Relaxed structures: FePt3

Films of FePt3 with (100) faces were cut to different thicknesses. Each has the bulk's composition, and bare surfaces. The in-plane lattice was held at the bulk's, and all atoms relaxed.

The (100) surface of FePt3 (I4/mmm), 3.9 Å film, spin-polarized, relaxed in r2SCAN (VASP):
8
Lattice="3.8981 0 0 0 7.754 0 0 0 14.928" pbc="T T F"
Pt 1.949 0 6.531
Pt 0 1.911 6.534
Pt 0 5.843 6.534
Fe 1.949 3.877 6.683
Fe 0 0 8.245
Pt 1.949 1.966 8.394
Pt 0 3.877 8.397
Pt 1.949 5.788 8.394

The (100) surface of FePt3 (I4/mmm), 3.9 Å film, spin-polarized, relaxed in PBEsol (VASP):
8
Lattice="3.856 0 0 0 7.7018 0 0 0 14.928" pbc="T T F"
Pt 0 1.888 6.538
Pt 0 5.814 6.538
Pt 1.928 0 6.551
Fe 1.928 3.851 6.675
Fe 0 0 8.253
Pt 1.928 1.963 8.39
Pt 0 3.851 8.377
Pt 1.928 5.739 8.39

The (100) surface of FePt3 (I4/mmm), 5.8 Å film, spin-polarized, relaxed in r2SCAN (VASP):
12
Lattice="3.8981 0 0 0 7.754 0 0 0 16.8561" pbc="T T F"
Pt 1.949 0 6.478
Pt 0 1.913 6.552
Fe 1.949 3.877 6.604
Pt 0 5.841 6.552
Fe 0 0 8.428
Pt 1.949 1.956 8.428
Pt 0 3.877 8.428
Pt 1.949 5.798 8.428
Pt 0 1.913 10.304
Fe 1.949 3.877 10.252
Pt 0 5.841 10.304
Pt 1.949 0 10.378

The (100) surface of FePt3 (I4/mmm), 5.8 Å film, spin-polarized, relaxed in PBEsol (VASP):
12
Lattice="3.856 0 0 0 7.7018 0 0 0 16.8561" pbc="T T F"
Pt 1.928 0 6.512
Pt 0 1.894 6.567
Fe 1.928 3.851 6.612
Pt 0 5.808 6.567
Fe 0 0 8.428
Pt 1.928 1.948 8.428
Pt 0 3.851 8.428
Pt 1.928 5.754 8.428
Fe 1.928 3.851 10.244
Pt 1.928 0 10.344
Pt 0 1.894 10.289
Pt 0 5.808 10.289

The (100) surface of FePt3 (I4/mmm), 7.7 Å film, spin-polarized, relaxed in r2SCAN (VASP):
16
Lattice="3.8981 0 0 0 7.754 0 0 0 18.7841" pbc="T T F"
Pt 1.949 0 6.46
Pt 0 1.907 6.534
Pt 0 5.847 6.534
Fe 1.949 3.877 6.617
Fe 0 0 8.347
Pt 1.949 1.95 8.437
Pt 0 3.877 8.369
Pt 1.949 5.804 8.437
Pt 0 1.927 10.347
Pt 0 5.827 10.347
Pt 1.949 0 10.415
Fe 1.949 3.877 10.437
Fe 0 0 12.167
Pt 1.949 1.97 12.25
Pt 0 3.877 12.324
Pt 1.949 5.784 12.25

The (100) surface of FePt3 (I4/mmm), 7.7 Å film, spin-polarized, relaxed in PBEsol (VASP):
16
Lattice="3.856 0 0 0 7.7018 0 0 0 18.7841" pbc="T T F"
Pt 1.928 0 6.506
Pt 0 1.9 6.558
Fe 1.928 3.851 6.634
Pt 0 5.802 6.558
Fe 0 0 8.362
Pt 1.928 1.938 8.444
Pt 0 3.851 8.387
Pt 1.928 5.764 8.444
Pt 0 1.913 10.34
Pt 0 5.789 10.34
Pt 1.928 0 10.397
Fe 1.928 3.851 10.422
Fe 0 0 12.151
Pt 1.928 1.951 12.226
Pt 1.928 5.751 12.226
Pt 0 3.851 12.279
